Relaxed structures: In2PSb

In In2PSb, one Sb atom in 9 (site 2 of 2) was replaced by S, Ge or Bi. All runs used one cell of 36 atoms, in which the atoms and the lattice relaxed.

In2PSb (started in P1), relaxed in HSE06:
{"group": "C2", "cell": {"a": 13.85, "b": 6.214, "c": 8.809, "beta": 108.24}, "sites": [["In", "4c", 0.0106, 0.0014, 0.7725], ["In", "4c", 0.1652, 0.5249, 0.0709], ["In", "4c", 0.168, 0.4715, 0.6022], ["P", "2a", 0, 0.7526, 0], ["P", "4c", 0.1692, 0.2511, 0.8493], ["Sb", "2b", 0, 0.7489, 0.5], ["Sb", "4c", 0.1654, 0.2504, 0.324]]}

In2PSb (P1), relaxed in r2SCAN50:
36
Lattice="-4.1141 -3.0708 -8.2709 2.7347 6.1417 -8.2668 6.8479 -9.2118 0.0043" pbc="T T T"
In 0.69 0.15 -15.949
In 4.699 -6.134 -14.649
Sb -0.002 -1.535 -13.861
In 2.078 -3.242 -13.237
Sb 4.1 -7.682 -12.399
Sb 4.1 -1.541 -12.399
In 6.125 -3.241 -11.564
In -0.723 -0.17 -11.568
Sb 1.356 -4.606 -10.944
Sb 1.356 1.535 -10.944
In 3.504 -6.134 -10.15
In 3.504 0.008 -10.15
P 5.466 -4.596 -9.518
P -1.382 -1.526 -9.522
In 0.665 -2.92 -8.855
In 0.665 3.221 -8.855
P 2.734 -7.662 -8.266
P 2.734 -1.52 -8.266
P 2.735 4.621 -8.266
In 4.804 -9.062 -7.678
In 4.804 -2.92 -7.679
P 0.003 -4.597 -7.016
P 6.852 -1.526 -7.012
P 0.004 1.544 -7.017
In 1.964 -6.135 -6.382
In 1.965 0.007 -6.382
Sb 4.112 -10.747 -5.59
Sb 4.112 -4.606 -5.59
In 6.191 -6.313 -4.966
In -0.657 -3.242 -4.971
Sb 1.366 -1.541 -4.133
In 3.39 -3.241 -3.297
Sb 5.47 -7.677 -2.673
In 0.77 0.008 -1.883
P 2.731 -4.597 -1.251
In 4.779 -5.991 -0.584

S substituting for Sb (site 2 of 2) in In2PSb (P1), 1 in 9, relaxed in r2SCAN:
36
Lattice="-4.1502 -3.1155 -8.3827 2.7444 6.2064 -8.3623 6.8923 -9.3202 0.0027" pbc="T T T"
In 0.669 0.117 -16.118
In 4.779 -6.218 -14.876
Sb -0.044 -1.607 -14.006
In 2.094 -3.317 -13.431
Sb 4.12 -7.764 -12.588
Sb 4.105 -1.578 -12.527
In 6.142 -3.315 -11.687
In -0.71 -0.14 -11.722
Sb 1.287 -4.656 -11.104
Sb 1.405 1.595 -11.077
In 3.476 -6.217 -10.301
In 3.507 -0.017 -10.22
P -1.383 -1.55 -9.681
P 5.463 -4.677 -9.618
In 0.659 -2.963 -8.958
In 0.654 3.247 -8.938
P 2.733 -7.762 -8.39
P 2.77 4.655 -8.41
P 2.725 -1.555 -8.305
In 4.816 -9.174 -7.815
In 4.842 -2.955 -7.773
P 0.004 -4.652 -7.089
P 6.926 -1.555 -7.12
P -0.032 1.557 -7.077
In 1.959 -6.24 -6.469
In 1.909 -0.045 -6.379
Sb 4.199 -10.858 -5.658
Sb 4.071 -4.618 -5.648
In 6.196 -6.351 -5.029
In -0.552 -3.226 -5.022
S 1.373 -1.579 -4.181
In 3.294 -3.231 -3.34
Sb 5.536 -7.814 -2.742
In 0.836 -0.051 -1.983
P 2.734 -4.641 -1.267
In 4.825 -6.074 -0.63

S substituting for Sb (site 2 of 2) in In2PSb (P1), 1 in 9, relaxed in PBEsol:
36
Lattice="-4.1372 -3.0954 -8.3251 2.7286 6.1768 -8.3052 6.8658 -9.2721 0.0095" pbc="T T T"
In 0.663 0.136 -16.001
In 4.76 -6.176 -14.784
Sb -0.034 -1.595 -13.905
In 2.094 -3.3 -13.34
Sb 4.1 -7.721 -12.51
Sb 4.08 -1.559 -12.422
In 6.099 -3.305 -11.592
In -0.716 -0.134 -11.641
Sb 1.278 -4.625 -11.026
Sb 1.391 1.586 -10.995
In 3.455 -6.183 -10.229
In 3.484 -0.008 -10.125
P -1.384 -1.549 -9.617
P 5.432 -4.66 -9.537
In 0.653 -2.942 -8.891
In 0.646 3.235 -8.871
P 2.76 4.629 -8.367
P 2.718 -7.721 -8.33
P 2.708 -1.55 -8.23
In 4.787 -9.128 -7.764
In 4.824 -2.932 -7.714
P 6.903 -1.545 -7.079
P 0.01 -4.626 -7.034
P -0.036 1.533 -7.034
In 1.95 -6.207 -6.418
In 1.907 -0.033 -6.326
Sb 4.182 -10.796 -5.611
Sb 4.057 -4.595 -5.608
In 6.169 -6.322 -4.997
In -0.553 -3.202 -4.981
S 1.365 -1.563 -4.15
In 3.278 -3.209 -3.314
Sb 5.495 -7.772 -2.724
In 0.818 -0.037 -1.979
P 2.718 -4.612 -1.247
In 4.803 -6.031 -0.627

S substituting for Sb (site 2 of 2) in In2PSb (P1), 1 in 9, relaxed in HSE06:
36
Lattice="-4.1522 -3.1003 -8.3733 2.7353 6.2066 -8.3591 6.8873 -9.3067 0.0187" pbc="T T T"
In 0.66 0.137 -16.104
In 4.757 -6.196 -14.841
Sb -0.058 -1.591 -13.996
In 2.079 -3.29 -13.409
Sb 4.114 -7.747 -12.558
Sb 4.091 -1.556 -12.517
In 6.126 -3.286 -11.672
In -0.714 -0.132 -11.708
Sb 1.283 -4.637 -11.088
Sb 1.396 1.605 -11.069
In 3.466 -6.197 -10.283
In 3.499 -0.003 -10.212
P -1.383 -1.54 -9.666
P 5.451 -4.652 -9.612
In 0.657 -2.949 -8.942
In 0.639 3.257 -8.935
P 2.726 -7.741 -8.372
P 2.759 4.657 -8.403
P 2.722 -1.54 -8.299
In 4.806 -9.155 -7.789
In 4.833 -2.946 -7.758
P 0.004 -4.634 -7.074
P 6.911 -1.548 -7.099
P -0.038 1.559 -7.076
In 1.957 -6.218 -6.454
In 1.894 -0.041 -6.375
Sb 4.186 -10.838 -5.636
Sb 4.071 -4.606 -5.63
In 6.19 -6.338 -5.011
In -0.554 -3.208 -5.013
S 1.368 -1.567 -4.17
In 3.284 -3.215 -3.327
Sb 5.531 -7.799 -2.724
In 0.835 -0.049 -1.975
P 2.735 -4.637 -1.259
In 4.818 -6.07 -0.612

Ge substituting for Sb (site 2 of 2) in In2PSb (P1), 1 in 9, relaxed in r2SCAN:
36
Lattice="-4.1451 -3.0982 -8.3446 2.7552 6.1804 -8.3346 6.9222 -9.2947 -0.0066" pbc="T T T"
In 0.689 0.141 -16.082
In 4.767 -6.2 -14.814
Sb -0.021 -1.587 -13.981
In 2.113 -3.283 -13.365
Sb 4.154 -7.764 -12.529
Sb 4.147 -1.552 -12.496
In 6.191 -3.289 -11.661
In -0.716 -0.191 -11.663
Sb 1.35 -4.668 -11.058
Sb 1.384 1.57 -11.072
In 3.54 -6.196 -10.251
In 3.527 0.015 -10.204
P 5.526 -4.661 -9.597
P -1.405 -1.563 -9.609
In 0.682 -2.948 -8.944
In 0.681 3.221 -8.918
P 2.764 4.656 -8.366
P 2.772 -7.734 -8.345
P 2.755 -1.534 -8.306
In 4.857 -9.156 -7.759
In 4.847 -2.956 -7.753
P 0.007 -4.63 -7.067
P 6.924 -1.549 -7.09
P 0.019 1.518 -7.067
In 1.997 -6.172 -6.455
In 1.925 -0.112 -6.306
Sb 4.194 -10.861 -5.634
Sb 4.155 -4.626 -5.61
In 6.244 -6.394 -5.032
In -0.505 -3.172 -5.003
Ge 1.387 -1.553 -4.16
In 3.275 -3.179 -3.359
Sb 5.557 -7.766 -2.697
In 0.831 -0.094 -2.038
P 2.762 -4.616 -1.274
In 4.828 -6.031 -0.614

Ge substituting for Sb (site 2 of 2) in In2PSb (P1), 1 in 9, relaxed in PBEsol:
36
Lattice="-4.1235 -3.0786 -8.2938 2.739 6.1464 -8.2848 6.8875 -9.2435 -0.0045" pbc="T T T"
In 0.684 0.147 -15.984
In 4.74 -6.163 -14.722
Sb -0.02 -1.577 -13.897
In 2.105 -3.263 -13.285
Sb 4.131 -7.722 -12.451
Sb 4.127 -1.538 -12.42
In 6.155 -3.271 -11.586
In -0.717 -0.194 -11.587
Sb 1.34 -4.644 -10.992
Sb 1.37 1.564 -11.01
In 3.522 -6.158 -10.186
In 3.503 0.019 -10.142
P 5.496 -4.636 -9.532
P -1.402 -1.556 -9.544
In 0.678 -2.927 -8.891
In 0.675 3.207 -8.865
P 2.759 -7.691 -8.293
P 2.741 -1.525 -8.257
P 2.748 4.63 -8.315
In 4.832 -9.101 -7.707
In 4.822 -2.934 -7.706
P 6.891 -1.541 -7.051
P 0.01 -4.605 -7.029
P 0.024 1.506 -7.031
In 1.991 -6.132 -6.417
In 1.916 -0.109 -6.272
Sb 4.176 -10.803 -5.596
Sb 4.141 -4.598 -5.573
In 6.214 -6.365 -5.004
In -0.498 -3.155 -4.977
Ge 1.38 -1.541 -4.134
In 3.254 -3.164 -3.334
Sb 5.528 -7.723 -2.676
In 0.824 -0.091 -2.019
P 2.745 -4.591 -1.262
In 4.802 -5.992 -0.608

Ge substituting for Sb (site 2 of 2) in In2PSb (P1), 1 in 9, relaxed in HSE06:
36
Lattice="-4.1292 -3.1043 -8.3633 2.7411 6.1951 -8.3524 6.8775 -9.3048 -0.0007" pbc="T T T"
In 0.674 0.137 -16.113
In 4.743 -6.207 -14.838
Sb -0.026 -1.58 -14.003
In 2.092 -3.294 -13.394
Sb 4.121 -7.762 -12.552
Sb 4.113 -1.547 -12.522
In 6.148 -3.293 -11.679
In -0.714 -0.19 -11.685
Sb 1.318 -4.665 -11.087
Sb 1.373 1.586 -11.098
In 3.502 -6.205 -10.271
In 3.496 0.009 -10.223
P 5.477 -4.656 -9.616
P -1.4 -1.552 -9.629
In 0.673 -2.954 -8.961
In 0.674 3.235 -8.942
P 2.745 -7.74 -8.362
P 2.751 4.675 -8.385
P 2.734 -1.53 -8.321
In 4.824 -9.163 -7.768
In 4.815 -2.96 -7.761
P 0.003 -4.64 -7.088
P 6.889 -1.547 -7.098
P 0.015 1.541 -7.086
In 1.981 -6.19 -6.465
In 1.909 -0.098 -6.329
Sb 4.174 -10.863 -5.635
Sb 4.12 -4.622 -5.614
In 6.206 -6.397 -5.036
In -0.499 -3.2 -5.023
Ge 1.376 -1.535 -4.17
In 3.247 -3.205 -3.349
Sb 5.515 -7.769 -2.707
In 0.833 -0.086 -2.029
P 2.737 -4.63 -1.269
In 4.8 -6.05 -0.61

Bi substituting for Sb (site 2 of 2) in In2PSb (P1), 1 in 9, relaxed in r2SCAN:
36
Lattice="-4.1704 -3.1165 -8.3903 2.7688 6.2284 -8.3828 6.9404 -9.3458 0.0038" pbc="T T T"
In 0.696 0.151 -16.186
In 4.752 -6.226 -14.849
Sb 0.004 -1.549 -14.056
In 2.101 -3.3 -13.438
Sb 4.153 -7.798 -12.565
Sb 4.155 -1.573 -12.588
In 6.203 -3.296 -11.718
In -0.744 -0.186 -11.714
Sb 1.377 -4.674 -11.1
Sb 1.365 1.551 -11.099
In 3.551 -6.22 -10.283
In 3.55 0.001 -10.308
P 5.534 -4.662 -9.646
P -1.403 -1.545 -9.633
In 0.673 -2.96 -8.982
In 0.671 3.282 -8.989
P 2.77 -7.775 -8.385
P 2.774 -1.546 -8.403
P 2.764 4.686 -8.364
In 4.87 -9.18 -7.782
In 4.865 -2.958 -7.789
P 0.006 -4.678 -7.141
P 6.941 -1.558 -7.115
P 0.006 1.578 -7.136
In 1.994 -6.224 -6.483
In 2.005 0.037 -6.528
Sb 4.162 -10.901 -5.672
Sb 4.175 -4.679 -5.672
In -0.696 -3.327 -5.072
In 6.285 -6.411 -5.05
Bi 1.384 -1.556 -4.192
In 3.464 -3.328 -3.317
Sb 5.535 -7.778 -2.712
In 0.765 0.039 -1.855
P 2.764 -4.682 -1.252
In 4.843 -6.077 -0.582

Bi substituting for Sb (site 2 of 2) in In2PSb (P1), 1 in 9, relaxed in PBEsol:
36
Lattice="-4.1514 -3.1096 -8.3656 2.7372 6.214 -8.3484 6.8905 -9.3249 0.0128" pbc="T T T"
In 0.668 0.152 -16.128
In 4.701 -6.213 -14.791
Sb -0.011 -1.544 -14.002
In 2.072 -3.302 -13.394
Sb 4.107 -7.777 -12.513
Sb 4.107 -1.569 -12.538
In 6.139 -3.296 -11.66
In -0.758 -0.193 -11.666
Sb 1.344 -4.661 -11.061
Sb 1.337 1.552 -11.06
In 3.508 -0.002 -10.264
In 3.509 -6.206 -10.238
P 5.475 -4.651 -9.598
P -1.408 -1.54 -9.592
In 0.652 3.281 -8.955
In 0.655 -2.95 -8.946
P 2.739 -7.759 -8.351
P 2.742 -1.544 -8.369
P 2.732 4.675 -8.33
In 4.82 -2.947 -7.755
In 4.826 -9.154 -7.749
P 0 -4.671 -7.123
P 6.888 -1.557 -7.085
P 0.001 1.577 -7.117
In 1.972 -6.212 -6.46
In 1.981 0.038 -6.507
Sb 4.132 -10.872 -5.643
Sb 4.14 -4.664 -5.644
In -0.693 -3.33 -5.064
In 6.238 -6.402 -5.03
Bi 1.368 -1.548 -4.175
In 3.428 -3.332 -3.291
Sb 5.488 -7.758 -2.698
In 0.758 0.04 -1.842
P 2.736 -4.677 -1.236
In 4.808 -6.062 -0.572

Bi substituting for Sb (site 2 of 2) in In2PSb (P1), 1 in 9, relaxed in HSE06:
36
Lattice="-4.1679 -3.1118 -8.3873 2.7635 6.2238 -8.3799 6.9311 -9.3354 0.0077" pbc="T T T"
In 0.691 0.152 -16.178
In 4.741 -6.216 -14.84
Sb -0.002 -1.546 -14.049
In 2.095 -3.291 -13.429
Sb 4.144 -7.786 -12.558
Sb 4.146 -1.568 -12.581
In 6.193 -3.287 -11.713
In -0.745 -0.181 -11.713
Sb 1.373 -4.666 -11.094
Sb 1.362 1.552 -11.095
In 3.544 -6.212 -10.278
In 3.543 0.003 -10.303
P 5.526 -4.654 -9.643
P -1.402 -1.54 -9.634
In 0.669 -2.957 -8.977
In 0.667 3.277 -8.985
P 2.764 -7.764 -8.379
P 2.768 -1.541 -8.398
P 2.758 4.684 -8.362
In 4.861 -9.172 -7.776
In 4.857 -2.956 -7.783
P 0.001 -4.67 -7.132
P 6.929 -1.552 -7.107
P 0.002 1.578 -7.129
In 1.988 -6.217 -6.477
In 1.999 0.037 -6.522
Sb 4.152 -10.889 -5.665
Sb 4.166 -4.673 -5.667
In -0.697 -3.32 -5.066
In 6.275 -6.401 -5.041
Bi 1.381 -1.554 -4.19
In 3.46 -3.32 -3.317
Sb 5.529 -7.769 -2.708
In 0.765 0.037 -1.857
P 2.761 -4.674 -1.254
In 4.836 -6.073 -0.58

Bi substituting for Sb (site 2 of 2) in In2PSb (P1), 1 in 9, relaxed in r2SCAN50:
36
Lattice="-4.1178 -3.0751 -8.2866 2.7344 6.1509 -8.2813 6.8512 -9.2252 0.0059" pbc="T T T"
In 0.687 0.148 -15.985
In 4.691 -6.144 -14.663
Sb 0.001 -1.529 -13.884
In 2.073 -3.25 -13.263
Sb 4.1 -7.693 -12.412
Sb 4.101 -1.547 -12.431
In 6.125 -3.244 -11.582
In -0.731 -0.175 -11.582
Sb 1.36 -4.611 -10.961
Sb 1.35 1.534 -10.962
In 3.506 -6.141 -10.162
In 3.506 0.003 -10.183
P 5.466 -4.598 -9.535
P -1.382 -1.521 -9.526
In 0.663 -2.925 -8.87
In 0.662 3.235 -8.878
P 2.734 -7.673 -8.28
P 2.738 -1.523 -8.297
P 2.73 4.628 -8.267
In 4.807 -9.068 -7.685
In 4.803 -2.924 -7.692
P 0.001 -4.613 -7.042
P 6.851 -1.533 -7.02
P 0.002 1.56 -7.038
In 1.966 -6.144 -6.396
In 1.976 0.035 -6.437
Sb 4.106 -10.761 -5.6
Sb 4.119 -4.618 -5.602
In 6.202 -6.322 -4.976
In -0.689 -3.276 -4.998
Bi 1.365 -1.536 -4.141
In 3.421 -3.275 -3.286
Sb 5.466 -7.679 -2.676
In 0.759 0.034 -1.844
P 2.732 -4.617 -1.245
In 4.781 -6.004 -0.575
